Relaxed structures from a DFT study of interstitial P in GeO2 (P3121)

They can include metastable forms and reference structures, such as a clean host or a free molecule. Learned potentials proposed many of the starting structures, and made any amorphous part.

A periodic cell (Ge24O48P, charge +2, net moment 1 μB), relaxed in HSE06:
73
Lattice="-4.9875 -8.6387 0 -9.9751 0 0 0 0 -11.3487" pbc="T T T"
Ge -8.624 -6.317 -11.292
Ge -11.082 -1.973 -11.267
Ge -6.07 -2.021 -11.233
O -9.417 -4.839 -10.889
O -1.726 -0.426 -10.788
O -4.024 -4.603 -10.661
O -6.641 -0.501 -10.64
O -13.763 -7.662 -10.398
O -8.761 -7.369 -9.928
O -11.289 -3.078 -9.947
O -6.261 -3.148 -9.934
Ge -10.274 -4.391 -9.429
Ge -5.172 -4.383 -9.373
Ge -7.802 -0.117 -9.393
Ge -2.747 -0.041 -9.419
O -11.3 -5.687 -8.916
O -6.166 -5.725 -8.899
O -8.834 -1.404 -8.888
O -3.767 -1.361 -8.941
O -9.254 -4.015 -8.072
O -6.779 -8.273 -8.019
O -11.954 -8.189 -7.999
O -4.26 -3.948 -7.958
Ge -11.228 -6.696 -7.51
Ge -6.147 -6.747 -7.491
Ge -8.659 -2.475 -7.522
Ge -3.64 -2.385 -7.539
O -7.01 -2.75 -7.043
O -2.001 -2.585 -7.004
O -9.607 -7.017 -6.918
O -4.538 -6.979 -6.889
O -4.512 -1.696 -6.194
O -7.05 -6.128 -6.112
O -12.015 -5.983 -6.132
O -9.478 -1.778 -6.143
Ge -8.712 -6.21 -5.689
Ge -6.16 -1.971 -5.745
Ge -1.161 -1.894 -5.664
Ge -3.661 -6.252 -5.575
O -6.912 -0.451 -5.376
O -9.216 -4.641 -5.186
O -1.772 -0.323 -5.157
O -4.274 -4.709 -5.053
O -6.247 -2.89 -4.25
O -13.644 -7.273 -4.152
O -11.265 -2.908 -4.235
O -8.841 -7.249 -4.114
Ge -7.675 -0.044 -3.876
Ge -10.16 -4.16 -3.795
Ge -7.612 -8.567 -3.719
Ge -5.283 -4.223 -3.74
O -11.039 -5.592 -3.277
O -8.704 -1.242 -3.177
O -3.713 -1.164 -3.195
O -6.303 -5.491 -3.141
O -11.301 -8.374 -2.798
Ge -10.25 -7.026 -2.747
O -6.573 -8.129 -2.398
O -9.133 -3.855 -2.437
O -4.251 -3.791 -2.333
Ge -6.154 -6.558 -1.788
Ge -8.538 -2.338 -1.832
Ge -3.613 -2.207 -1.823
O -9.207 -7.11 -1.401
O -6.905 -2.579 -1.31
O -1.991 -2.584 -1.319
O -4.447 -6.55 -1.233
Ge -3.212 -5.053 -0.77
O -12.16 -6.577 -0.656
P -13.303 -7.728 -0.604
O -6.969 -5.983 -0.387
O -9.443 -1.801 -0.443
O -4.455 -1.66 -0.428

A periodic cell (Ge24O48P, charge +1), relaxed in HSE06:
73
Lattice="-4.9875 -8.6387 0 -9.9751 0 0 0 0 -11.3487" pbc="T T T"
Ge -6.179 -1.858 -11.294
Ge -3.807 -6.282 -10.99
O -8.853 -4.542 -11.016
O -1.816 -0.262 -10.919
O -4.451 -4.699 -10.705
O -6.934 -0.384 -10.743
P -11.546 -5.916 -10.4
O -8.665 -7.151 -10.063
O -11.15 -2.827 -10.112
O -6.352 -2.87 -9.885
O -14.09 -7.549 -9.801
Ge -10.097 -4.172 -9.822
Ge -7.765 -8.542 -9.511
Ge -7.986 -0.201 -9.357
Ge -5.412 -4.212 -9.345
O -11.428 -6.787 -9.137
O -8.924 -1.617 -9.009
O -3.838 -1.184 -8.996
O -6.405 -5.53 -8.833
O -9.465 -4.102 -8.188
O -6.789 -8.196 -8.112
O -4.304 -3.823 -8.069
O -7.148 -0.08 -7.791
Ge -8.794 -2.591 -7.559
Ge -3.726 -2.25 -7.611
Ge -6.252 -6.661 -7.516
Ge -11.315 -7.249 -7.369
O -2.108 -2.51 -7.062
O -9.64 -7.177 -6.97
O -7.171 -2.821 -6.958
O -4.646 -6.895 -6.909
O -12.089 -6.075 -6.365
O -4.666 -1.622 -6.299
O -7.181 -6.042 -6.191
O -9.579 -1.824 -6.209
Ge -8.803 -6.314 -5.681
Ge -6.276 -1.94 -5.74
Ge -1.256 -1.898 -5.681
Ge -3.707 -6.174 -5.642
O -9.464 -4.762 -5.265
O -4.228 -4.594 -5.162
O -6.754 -0.317 -5.247
O -1.824 -0.337 -5.181
O -11.358 -2.959 -4.293
O -6.283 -2.901 -4.281
O -8.802 -7.265 -4.217
O -13.599 -7.145 -4.195
Ge -12.574 -8.487 -3.783
Ge -10.253 -4.202 -3.813
Ge -5.213 -4.171 -3.776
Ge -7.644 -8.494 -3.722
O -8.626 -1.127 -3.281
O -6.101 -5.567 -3.25
O -3.742 -1.082 -3.154
O -11.138 -5.524 -3.078
O -9.151 -3.746 -2.555
O -11.412 -8.198 -2.491
O -6.427 -8.157 -2.51
O -4.26 -3.739 -2.395
Ge -10.515 -6.786 -2.076
Ge -8.556 -2.235 -1.95
Ge -5.817 -6.636 -1.907
Ge -3.672 -2.21 -1.843
O -8.829 -6.817 -1.665
O -2.021 -2.504 -1.389
O -4.171 -6.795 -1.278
O -6.961 -2.533 -1.346
O -9.463 -1.535 -0.637
O -6.598 -6.054 -0.453
O -4.538 -1.579 -0.458
O -10.858 -6.479 -0.309
Ge -8.291 -6.155 -0.104
Ge -1.122 -1.744 -0.116

A periodic cell (Ge24O48P, net moment 1 μB), relaxed in HSE06:
73
Lattice="-4.9875 -8.6387 0 -9.9751 0 0 0 0 -11.3487" pbc="T T T"
Ge -6.161 -1.858 -11.272
Ge -3.819 -6.415 -11.106
O -8.748 -4.485 -10.964
O -1.85 -0.296 -10.947
O -4.576 -4.843 -10.806
O -6.86 -0.359 -10.727
P -11.691 -5.66 -10.407
O -8.728 -7.189 -10.08
O -10.977 -2.763 -9.997
O -6.295 -2.873 -9.868
O -14.176 -7.63 -9.841
Ge -9.996 -4.206 -9.704
Ge -7.78 -8.545 -9.538
Ge -5.391 -4.272 -9.406
Ge -7.932 -0.119 -9.352
O -11.633 -6.681 -9.191
O -8.782 -1.583 -8.977
O -3.82 -1.209 -8.998
O -6.438 -5.51 -8.801
O -6.805 -8.197 -8.134
O -9.319 -4.045 -8.078
O -4.253 -3.865 -8.144
O -12.07 -8.622 -7.782
Ge -3.69 -2.299 -7.639
Ge -11.31 -7.092 -7.47
Ge -6.247 -6.674 -7.529
Ge -8.685 -2.517 -7.515
O -9.633 -7.046 -7.066
O -2.07 -2.574 -7.085
O -4.626 -6.898 -6.95
O -7.081 -2.758 -6.883
O -12.078 -6.018 -6.347
O -4.57 -1.657 -6.282
O -7.148 -6.093 -6.163
O -9.547 -1.745 -6.206
Ge -8.796 -6.306 -5.705
Ge -3.703 -6.189 -5.662
Ge -6.172 -1.909 -5.668
Ge -1.227 -1.913 -5.72
O -9.394 -4.75 -5.218
O -4.257 -4.631 -5.153
O -1.874 -0.378 -5.236
O -6.661 -0.308 -5.154
O -8.877 -7.343 -4.303
O -11.319 -2.948 -4.31
O -13.625 -7.192 -4.241
O -6.213 -2.887 -4.222
Ge -7.731 -8.566 -3.79
Ge -12.582 -8.492 -3.753
Ge -10.242 -4.203 -3.8
Ge -5.208 -4.217 -3.741
O -6.181 -5.566 -3.254
O -8.609 -1.168 -3.291
O -3.759 -1.194 -3.181
O -11.189 -5.506 -3.118
O -6.546 -8.204 -2.571
O -9.172 -3.757 -2.509
O -11.522 -8.136 -2.393
O -4.213 -3.818 -2.375
Ge -10.64 -6.707 -1.995
Ge -5.953 -6.694 -1.939
Ge -8.553 -2.243 -1.928
Ge -3.641 -2.276 -1.824
O -8.935 -6.809 -1.681
O -4.313 -6.922 -1.379
O -2.004 -2.569 -1.317
O -6.954 -2.522 -1.328
O -9.463 -1.498 -0.653
O -6.709 -6.13 -0.481
O -4.52 -1.619 -0.465
O -10.827 -6.218 -0.271
Ge -8.404 -6.138 -0.106
Ge -1.088 -1.78 -0.054

A periodic cell (Ge24O48P, charge -1), relaxed in HSE06:
73
Lattice="-4.9875 -8.6387 0 -9.9751 0 0 0 0 -11.3487" pbc="T T T"
Ge -8.58 -6.253 -11.15
O -9.497 -4.729 -11.034
O -4.158 -4.637 -10.964
O -6.775 -0.289 -10.921
O -1.668 -0.409 -10.835
O -8.993 -7.75 -10.283
O -13.688 -7.192 -9.971
O -11.282 -2.985 -9.98
O -6.048 -2.79 -10.025
Ge -5.168 -4.258 -9.574
Ge -12.674 -8.522 -9.492
Ge -10.209 -4.277 -9.515
Ge -2.779 -0.064 -9.518
O -7.975 -5.744 -9.377
O -3.71 -1.421 -8.971
O -8.741 -1.159 -8.965
O -11.181 -5.585 -8.913
P -6.925 -5.065 -8.455
O -4.136 -3.976 -8.151
O -6.779 -8.336 -8.118
O -11.662 -8.175 -8.119
O -9.311 -3.714 -8.125
Ge -11.052 -6.649 -7.554
Ge -3.565 -2.445 -7.586
Ge -8.625 -2.217 -7.591
Ge -6.093 -6.875 -7.412
O -6.982 -2.414 -7.07
O -9.43 -6.925 -7.001
O -1.944 -2.669 -7.009
O -4.434 -7.188 -6.915
O -11.953 -6.016 -6.202
O -4.433 -1.781 -6.219
O -9.459 -1.653 -6.175
O -6.882 -6.523 -5.841
Ge -11.083 -1.979 -5.656
Ge -6.072 -1.925 -5.679
Ge -8.581 -6.401 -5.571
Ge -13.567 -6.342 -5.646
O -4.329 -4.829 -5.199
O -9.108 -4.8 -5.142
O -1.744 -0.469 -5.116
O -6.63 -0.383 -5.106
O -11.15 -3.063 -4.302
O -6.245 -3.044 -4.349
O -8.885 -7.465 -4.224
O -13.588 -7.281 -4.186
Ge -5.252 -4.361 -3.793
Ge -10.108 -4.346 -3.786
Ge -2.738 -0.036 -3.757
Ge -12.583 -8.612 -3.714
O -11.142 -5.63 -3.261
O -3.698 -1.412 -3.331
O -6.309 -5.583 -3.167
O -8.669 -1.248 -3.233
O -4.201 -3.953 -2.46
O -9.094 -3.885 -2.459
O -11.555 -8.227 -2.37
O -6.729 -8.229 -2.404
Ge -10.943 -6.668 -1.865
Ge -3.576 -2.423 -1.928
Ge -8.546 -2.35 -1.888
Ge -6.156 -6.691 -1.824
O -4.49 -6.938 -1.371
O -9.308 -6.791 -1.369
O -1.938 -2.631 -1.398
O -6.898 -2.535 -1.384
O -11.923 -6.032 -0.574
O -4.404 -1.614 -0.635
O -9.433 -1.747 -0.521
O -6.924 -6.074 -0.4
Ge -13.561 -6.217 -0.07
Ge -6.032 -1.781 -0.066
Ge -11.084 -1.956 -0.017

A periodic cell (Ge24O48P, charge +5), relaxed in HSE06:
73
Lattice="-4.9875 -8.6387 0 -9.9751 0 0 0 0 -11.3487" pbc="T T T"
Ge -8.72 -6.545 -11.291
O -4.315 -4.081 -11.163
O -11.842 -8.608 -10.906
O -9.298 -4.984 -10.858
O -1.711 -0.58 -10.903
Ge -4.812 -2.645 -10.428
O -11.221 -3.137 -10.021
O -8.671 -7.579 -9.852
O -4.034 -6.327 -9.68
O -6.312 -2.368 -9.695
Ge -10.208 -4.438 -9.477
Ge -2.697 -0.347 -9.54
Ge -7.034 -0.767 -9.357
O -3.666 -1.897 -9.179
O -11.159 -5.787 -8.907
O -8.622 -1.151 -8.807
O -6.242 -5.965 -8.577
P -4.704 -5.782 -8.416
O -4.408 -4.269 -8.248
O -9.215 -3.941 -8.151
O -11.119 -8.528 -8.13
O -7.013 -8.615 -7.982
Ge -10.81 -6.896 -7.639
Ge -7.25 -6.968 -7.492
Ge -3.682 -2.808 -7.506
Ge -8.739 -2.387 -7.549
O -4.204 -6.61 -7.234
O -9.063 -6.765 -7.036
O -2.061 -2.961 -7.009
O -7.139 -2.691 -6.957
O -4.588 -1.893 -6.404
O -9.677 -1.694 -6.261
O -11.615 -6.356 -6.18
O -6.89 -6.303 -5.935
Ge -13.277 -6.255 -5.697
Ge -6.173 -2.089 -5.674
Ge -1.289 -2.043 -5.686
Ge -8.522 -6.163 -5.293
O -2.11 -0.566 -5.279
O -4 -4.743 -5.211
O -9.245 -4.64 -5.081
O -6.587 -0.517 -5.042
O -13.636 -7.342 -4.397
O -6.184 -3.186 -4.34
O -11.318 -2.984 -4.215
O -8.808 -7.315 -4.057
Ge -5.109 -4.445 -3.856
Ge -7.764 -0.085 -3.866
Ge -2.766 -0.052 -3.758
Ge -10.217 -4.204 -3.684
O -6.144 -5.731 -3.324
O -8.842 -1.285 -3.289
O -11.179 -5.592 -3.206
O -3.904 -1.221 -3.11
O -6.57 -8.36 -2.526
O -4.159 -3.979 -2.46
O -9.122 -3.905 -2.367
O -11.839 -8.159 -2.303
Ge -3.548 -2.454 -1.965
Ge -6.138 -6.783 -1.934
Ge -8.527 -2.34 -1.922
Ge -11.28 -6.488 -1.761
O -6.822 -2.148 -1.548
O -1.957 -2.7 -1.379
O -4.577 -6.791 -1.143
O -9.897 -7.354 -1.044
Ge -6.146 -0.638 -0.991
O -7.214 -6.243 -0.686
O -12.127 -5.74 -0.458
O -9.337 -1.813 -0.48
O -4.546 -1.558 -0.534
Ge -3.825 -5.743 -0.012
Ge -10.971 -2.102 -0.049

A periodic cell (Ge24O48P, charge +5), relaxed in DD-RSH-CAM:
73
Lattice="-4.9875 -8.6387 0 -9.9751 0 0 0 0 -11.3487" pbc="T T T"
P -10.963 -7.095 -11.181
O -11.405 -8.579 -10.696
O -4.156 -4.801 -10.687
O -8.521 -4.72 -10.737
O -1.523 -0.74 -10.609
Ge -7.458 -6.014 -10.463
O -11.112 -3.518 -10.45
O -6.12 -2.848 -10.06
O -13.957 -7.488 -10.044
O -8.269 -7.411 -9.976
O -10.574 -6.269 -9.978
Ge -9.954 -4.549 -9.8
Ge -5.185 -4.182 -9.467
Ge -2.547 -0.215 -9.374
Ge -12.938 -8.627 -9.33
O -8.656 -1.503 -9.079
O -6.373 -5.55 -9.043
O -3.752 -1.311 -8.878
O -9.484 -4.059 -8.218
O -11.86 -8.216 -8.098
O -6.601 -8.256 -8.044
O -4.442 -3.833 -7.992
Ge -8.843 -2.538 -7.666
Ge -6.27 -6.679 -7.523
Ge -3.802 -2.314 -7.477
O -4.648 -6.575 -7.051
O -7.267 -2.77 -7.011
O -2.24 -2.563 -6.866
Ge -11.416 -7.6 -6.592
O -9.742 -7.294 -6.512
O -9.687 -1.694 -6.432
O -4.828 -1.596 -6.303
O -7.257 -6.117 -6.242
O -12.161 -6.184 -6.016
Ge -6.379 -2.034 -5.76
Ge -1.249 -1.85 -5.674
Ge -3.861 -6.055 -5.611
Ge -8.807 -6.237 -5.548
O -6.993 -0.305 -5.468
O -9.299 -4.673 -5.163
O -1.882 -0.31 -5.125
O -4.38 -4.536 -5.049
O -13.996 -7.255 -4.366
O -11.147 -2.821 -4.253
O -6.399 -2.837 -4.258
Ge -12.866 -8.441 -3.915
O -8.894 -7.197 -3.894
Ge -7.699 -8.621 -3.676
Ge -10.085 -4.052 -3.745
Ge -5.365 -4.108 -3.693
O -8.707 -1.127 -3.296
O -6.318 -5.462 -3.198
O -3.796 -1.185 -3.186
O -10.914 -5.419 -3.075
O -11.486 -8.13 -2.955
Ge -10.313 -6.945 -2.71
O -8.937 -3.689 -2.526
O -6.802 -8.065 -2.344
O -4.429 -3.705 -2.313
Ge -5.97 -6.619 -1.993
Ge -3.582 -2.286 -1.874
Ge -8.473 -2.158 -1.929
O -4.321 -6.878 -1.592
O -1.936 -2.52 -1.512
O -6.853 -2.042 -1.357
O -9.928 -7.195 -0.964
O -9.403 -1.711 -0.572
O -4.29 -1.547 -0.461
O -12.155 -6.447 -0.446
O -6.313 -6.115 -0.349
Ge -11 -2.12 -0.114
Ge -3.895 -6.358 -0.015
Ge -5.901 -1.741 0

A periodic cell (Ge24O48P, charge +4, net moment 1 μB), relaxed in DD-RSH-CAM:
73
Lattice="-4.9875 -8.6387 0 -9.9751 0 0 0 0 -11.3487" pbc="T T T"
Ge -8.667 -6.225 -11.301
O -1.373 -0.24 -10.954
O -6.726 -0.574 -10.901
O -9.193 -4.662 -10.804
Ge -12.732 -5.893 -10.585
O -4.031 -4.761 -10.613
O -14.028 -8.055 -10.221
O -9.045 -7.271 -9.974
O -11.189 -2.951 -10.043
O -6.126 -3.025 -10.043
Ge -10.139 -4.19 -9.475
Ge -7.684 -0.374 -9.512
Ge -5.166 -4.268 -9.397
O -11.327 -5.489 -9.096
O -6.199 -5.534 -8.895
O -8.55 -1.67 -8.877
Ge -8.555 -8.075 -8.578
O -4.108 -1.039 -8.492
O -11.88 -8.097 -8.309
O -4.201 -3.812 -8.056
O -6.957 -7.992 -8.033
O -9.327 -4.006 -7.995
Ge -11.262 -6.624 -7.731
Ge -6.137 -6.56 -7.528
Ge -8.609 -2.55 -7.396
Ge -3.686 -2.331 -7.397
O -9.533 -6.998 -7.329
O -4.528 -6.871 -7.05
O -2.021 -2.459 -7.051
O -7.021 -2.762 -6.78
O -12.009 -6.036 -6.333
O -7.087 -5.962 -6.224
O -9.491 -1.738 -6.186
O -4.495 -1.982 -5.915
Ge -8.694 -6.304 -5.797
Ge -3.643 -6.258 -5.71
Ge -1.15 -1.897 -5.676
Ge -6.143 -2.004 -5.526
O -9.463 -4.836 -5.44
O -4.339 -4.779 -5.157
O -1.788 -0.397 -5.15
O -6.594 -0.417 -5.106
O -8.899 -7.428 -4.538
O -13.637 -7.303 -4.353
O -11.198 -2.982 -4.344
O -6.35 -3.096 -4.056
Ge -10.197 -4.308 -3.962
Ge -2.884 -0.016 -3.889
Ge -12.578 -8.52 -3.798
Ge -5.112 -4.414 -3.684
O -11.155 -5.557 -3.32
O -8.421 -1.318 -3.331
O -3.835 -1.325 -3.317
O -6.102 -5.671 -3.106
O -8.891 -3.99 -2.86
Ge -7.72 -2.767 -2.8
O -7.036 -8.176 -2.467
O -11.744 -8.042 -2.379
O -4.104 -3.895 -2.431
Ge -3.567 -2.337 -1.964
Ge -11.05 -6.542 -1.929
Ge -6.333 -6.773 -1.838
O -1.918 -2.499 -1.468
O -6.801 -2.823 -1.394
O -9.469 -6.814 -1.343
O -4.85 -7.453 -1.085
O -11.87 -5.669 -0.675
O -4.374 -1.762 -0.559
O -9.499 -1.3 -0.485
O -7.031 -6.102 -0.434
Ge -5.996 -2.043 -0.09
Ge -1.154 -1.977 -0.074
P -14.896 -8.527 -0.028

A periodic cell (Ge24O48P, charge +3), relaxed in DD-RSH-CAM:
73
Lattice="-4.9875 -8.6387 0 -9.9751 0 0 0 0 -11.3487" pbc="T T T"
Ge -8.666 -6.347 -11.315
Ge -11.19 -2.175 -11.213
Ge -6.199 -1.974 -11.179
O -1.94 -0.662 -10.904
O -9.417 -4.892 -10.842
O -4.254 -4.29 -10.74
O -6.717 -0.435 -10.679
O -13.644 -7.445 -10.409
O -8.763 -7.437 -10.008
O -11.207 -3.139 -9.831
O -6.317 -2.993 -9.81
Ge -2.764 -0.08 -9.483
Ge -10.179 -4.436 -9.36
Ge -7.803 -0.011 -9.419
Ge -5.251 -4.246 -9.319
O -6.133 -5.642 -8.885
O -8.776 -1.321 -8.911
O -3.746 -1.34 -8.879
O -11.189 -5.687 -8.81
O -6.674 -8.235 -8.23
O -9.125 -3.948 -8.108
O -11.953 -8.156 -8.027
O -4.247 -3.89 -7.982
Ge -6.103 -6.757 -7.573
Ge -8.587 -2.405 -7.569
Ge -11.203 -6.731 -7.462
Ge -3.61 -2.368 -7.511
O -6.99 -2.704 -6.991
O -1.995 -2.564 -6.986
O -9.613 -7.073 -6.869
O -4.53 -6.952 -6.921
O -7.021 -6.278 -6.175
O -9.457 -1.775 -6.217
O -4.484 -1.736 -6.172
O -12.024 -6.062 -6.114
Ge -8.647 -6.302 -5.712
Ge -6.109 -1.984 -5.713
Ge -11.071 -1.926 -5.69
Ge -13.626 -6.34 -5.581
O -6.844 -0.497 -5.304
O -9.085 -4.741 -5.202
O -1.715 -0.395 -5.137
O -4.233 -4.829 -4.969
O -11.131 -2.962 -4.3
O -13.634 -7.368 -4.192
O -6.08 -2.894 -4.213
O -8.77 -7.346 -4.13
Ge -10.071 -4.229 -3.886
Ge -5.279 -4.31 -3.752
Ge -7.622 -0.064 -3.843
Ge -7.511 -8.604 -3.72
O -10.924 -5.654 -3.4
O -6.329 -5.471 -3.093
O -8.604 -1.262 -3.137
O -3.483 -1.262 -3.127
O -11.267 -8.333 -2.799
Ge -10.157 -7.061 -2.844
O -9.11 -3.891 -2.514
O -6.535 -8.089 -2.415
O -4.248 -3.867 -2.245
Ge -8.604 -2.396 -1.854
Ge -6.204 -6.543 -1.764
Ge -3.721 -2.197 -1.755
O -9.219 -7.068 -1.442
O -4.531 -6.366 -1.175
O -7.067 -2.638 -1.152
O -2.382 -3.076 -0.977
Ge -3.484 -4.762 -0.794
O -12.309 -6.059 -0.702
O -9.739 -1.863 -0.673
P -13.267 -7.387 -0.599
O -4.656 -1.587 -0.514
O -7.022 -6.037 -0.378

A periodic cell (Ge24O48P, charge +2, net moment 1 μB), relaxed in DD-RSH-CAM:
73
Lattice="-4.9875 -8.6387 0 -9.9751 0 0 0 0 -11.3487" pbc="T T T"
Ge -8.625 -6.35 -11.317
Ge -11.083 -1.995 -11.288
Ge -6.079 -2.029 -11.235
O -9.396 -4.898 -10.866
O -1.717 -0.485 -10.762
O -4.04 -4.695 -10.578
O -6.635 -0.545 -10.602
O -13.756 -7.721 -10.419
O -8.714 -7.411 -9.982
O -6.235 -3.173 -9.976
O -11.243 -3.125 -10.009
Ge -10.241 -4.401 -9.446
Ge -7.785 -0.126 -9.401
Ge -2.722 -0.051 -9.431
Ge -5.187 -4.373 -9.342
O -11.247 -5.666 -8.892
O -8.787 -1.395 -8.872
O -3.727 -1.34 -8.914
O -6.159 -5.687 -8.832
O -6.768 -8.239 -8.062
O -9.259 -3.974 -8.105
O -11.988 -8.125 -8.038
O -4.295 -3.883 -7.964
Ge -11.254 -6.673 -7.513
Ge -6.157 -6.748 -7.484
Ge -8.669 -2.466 -7.528
Ge -3.661 -2.355 -7.532
O -7.054 -2.729 -7.015
O -2.056 -2.562 -6.97
O -9.674 -6.993 -6.871
O -4.585 -6.953 -6.845
O -12.071 -5.982 -6.173
O -9.526 -1.801 -6.19
O -4.564 -1.695 -6.225
O -7.094 -6.2 -6.131
Ge -8.726 -6.227 -5.69
Ge -6.178 -1.98 -5.744
Ge -1.172 -1.916 -5.666
Ge -3.676 -6.252 -5.569
O -6.922 -0.487 -5.356
O -9.184 -4.679 -5.162
O -1.784 -0.38 -5.126
O -4.276 -4.741 -5.017
O -11.214 -2.939 -4.27
O -6.209 -2.907 -4.281
O -13.599 -7.277 -4.181
O -8.821 -7.265 -4.121
Ge -7.646 -0.025 -3.878
Ge -10.12 -4.162 -3.804
Ge -7.594 -8.569 -3.714
Ge -5.256 -4.205 -3.731
O -10.947 -5.592 -3.279
O -8.645 -1.205 -3.162
O -6.245 -5.459 -3.111
O -3.686 -1.117 -3.135
O -11.285 -8.316 -2.839
Ge -10.188 -7.037 -2.8
O -9.117 -3.789 -2.475
O -6.569 -8.069 -2.438
O -4.257 -3.747 -2.353
Ge -6.144 -6.537 -1.793
Ge -8.537 -2.301 -1.843
Ge -3.622 -2.206 -1.818
O -9.228 -7.08 -1.417
O -2.023 -2.556 -1.307
O -6.939 -2.541 -1.286
O -4.475 -6.541 -1.187
Ge -3.266 -5.08 -0.691
P -13.331 -7.714 -0.595
O -12.228 -6.57 -0.608
O -9.477 -1.809 -0.49
O -6.993 -6.015 -0.42
O -4.481 -1.711 -0.438

A periodic cell (Ge24O48P, charge +1), relaxed in DD-RSH-CAM:
73
Lattice="-4.9875 -8.6387 0 -9.9751 0 0 0 0 -11.3487" pbc="T T T"
Ge -6.193 -1.873 -11.293
Ge -3.796 -6.302 -10.965
O -8.872 -4.599 -11.02
O -1.793 -0.293 -10.879
O -4.473 -4.766 -10.667
O -6.924 -0.429 -10.7
P -11.535 -5.934 -10.402
O -8.631 -7.181 -10.106
O -11.082 -2.838 -10.148
O -6.335 -2.906 -9.926
O -14.029 -7.562 -9.796
Ge -10.087 -4.189 -9.846
Ge -7.745 -8.535 -9.512
Ge -5.41 -4.214 -9.345
Ge -7.969 -0.218 -9.346
O -11.37 -6.782 -9.146
O -8.892 -1.609 -8.984
O -3.794 -1.157 -8.975
O -6.381 -5.5 -8.789
O -9.463 -4.075 -8.236
O -6.794 -8.14 -8.14
O -4.316 -3.764 -8.11
O -7.139 -0.036 -7.814
Ge -8.815 -2.597 -7.566
Ge -3.748 -2.225 -7.616
Ge -6.268 -6.641 -7.507
Ge -11.316 -7.223 -7.407
O -7.218 -2.787 -6.95
O -2.172 -2.482 -7.019
O -9.685 -7.163 -6.934
O -4.698 -6.867 -6.871
O -12.134 -6.099 -6.424
O -4.727 -1.631 -6.35
O -7.234 -6.059 -6.223
O -9.639 -1.872 -6.249
Ge -6.296 -1.955 -5.751
Ge -8.819 -6.333 -5.676
Ge -3.704 -6.189 -5.652
Ge -1.276 -1.926 -5.671
O -9.48 -4.817 -5.224
O -6.775 -0.374 -5.222
O -4.21 -4.638 -5.138
O -1.815 -0.391 -5.127
O -11.33 -2.995 -4.317
O -6.241 -2.938 -4.335
O -8.745 -7.278 -4.241
O -13.542 -7.158 -4.234
Ge -12.55 -8.484 -3.787
Ge -10.242 -4.211 -3.803
Ge -5.179 -4.169 -3.787
Ge -7.621 -8.484 -3.711
O -6.03 -5.54 -3.21
O -8.585 -1.09 -3.247
O -3.703 -1.034 -3.104
O -11.095 -5.496 -3.02
O -9.151 -3.687 -2.591
O -11.4 -8.151 -2.528
O -6.433 -8.1 -2.516
O -4.253 -3.671 -2.438
Ge -10.533 -6.772 -2.043
Ge -8.566 -2.211 -1.958
Ge -5.803 -6.622 -1.899
Ge -3.682 -2.181 -1.839
O -8.869 -6.801 -1.643
O -7.006 -2.501 -1.319
O -2.065 -2.465 -1.348
O -4.197 -6.788 -1.23
O -9.501 -1.541 -0.68
O -6.621 -6.076 -0.476
O -4.582 -1.605 -0.48
O -10.888 -6.521 -0.304
Ge -8.287 -6.176 -0.115
Ge -1.123 -1.745 -0.116

A periodic cell (Ge24O48P, net moment 1 μB), relaxed in DD-RSH-CAM:
73
Lattice="-4.9875 -8.6387 0 -9.9751 0 0 0 0 -11.3487" pbc="T T T"
Ge -6.176 -1.87 -11.274
Ge -3.811 -6.436 -11.081
O -8.758 -4.541 -10.965
O -1.827 -0.332 -10.902
O -4.603 -4.921 -10.764
O -6.854 -0.402 -10.686
P -11.682 -5.677 -10.406
O -8.693 -7.216 -10.122
O -10.896 -2.781 -10.04
O -6.276 -2.909 -9.912
O -14.124 -7.649 -9.841
Ge -9.981 -4.227 -9.729
Ge -7.762 -8.539 -9.537
Ge -5.39 -4.277 -9.406
Ge -7.919 -0.138 -9.342
O -11.603 -6.668 -9.194
O -8.751 -1.579 -8.953
O -3.778 -1.182 -8.978
O -6.416 -5.473 -8.747
O -6.813 -8.139 -8.161
O -4.264 -3.811 -8.188
O -9.312 -4.028 -8.126
O -12.073 -8.588 -7.803
Ge -3.712 -2.28 -7.648
Ge -11.324 -7.079 -7.497
Ge -6.267 -6.652 -7.516
Ge -8.709 -2.527 -7.524
O -2.131 -2.546 -7.052
O -9.686 -7.033 -7.032
O -4.682 -6.87 -6.904
O -7.136 -2.726 -6.861
O -12.126 -6.043 -6.399
O -4.629 -1.674 -6.332
O -7.203 -6.117 -6.187
O -9.608 -1.797 -6.249
Ge -8.819 -6.33 -5.702
Ge -3.704 -6.202 -5.666
Ge -6.191 -1.922 -5.677
Ge -1.252 -1.938 -5.714
O -9.416 -4.809 -5.186
O -1.872 -0.43 -5.189
O -4.237 -4.671 -5.121
O -6.663 -0.352 -5.131
O -8.836 -7.363 -4.326
O -13.564 -7.204 -4.274
O -11.294 -2.985 -4.341
O -6.169 -2.914 -4.268
Ge -7.71 -8.555 -3.781
Ge -12.55 -8.485 -3.756
Ge -10.232 -4.209 -3.796
Ge -5.173 -4.207 -3.746
O -8.56 -1.133 -3.268
O -6.105 -5.538 -3.211
O -11.145 -5.478 -3.064
O -3.715 -1.15 -3.131
O -6.546 -8.141 -2.592
O -9.168 -3.696 -2.555
O -11.507 -8.084 -2.426
O -4.206 -3.751 -2.408
Ge -10.646 -6.688 -1.966
Ge -5.93 -6.678 -1.932
Ge -8.562 -2.215 -1.942
Ge -3.647 -2.247 -1.814
O -8.964 -6.791 -1.659
O -4.33 -6.916 -1.331
O -6.999 -2.487 -1.302
O -2.045 -2.531 -1.273
O -9.505 -1.499 -0.707
O -6.729 -6.156 -0.506
O -4.565 -1.642 -0.485
O -10.856 -6.239 -0.267
Ge -8.393 -6.16 -0.117
Ge -1.083 -1.784 -0.055
